Relaxed structures: Si3N4

In Si3N4, one N atom in 16 (site 1 of 2) was replaced by C, S or Se. All runs used one cell of 28 atoms, in which the atoms and the lattice relaxed.

Se substituting for N (site 1 of 2) in Si3N4 (P63/m), 1 in 16, relaxed in PBEsol (VASP):
{"group": "P-6", "cell": {"a": 7.78, "c": 5.887}, "sites": [["N", "1c", "1/3", "2/3", 0], ["N", "2i", "2/3", "1/3", 0.2448], ["N", "3j", 0.3453, 0.0246, 0], ["N", "3k", 0.3424, 0.0449, 0.5], ["N", "6l", 0.0212, 0.715, 0.2388], ["Se", "1d", "1/3", "2/3", 0.5], ["Si", "3j", 0.1753, 0.7679, 0], ["Si", "3k", 0.1358, 0.8073, 0.5], ["Si", "6l", 0.4113, 0.1736, 0.2434]]}
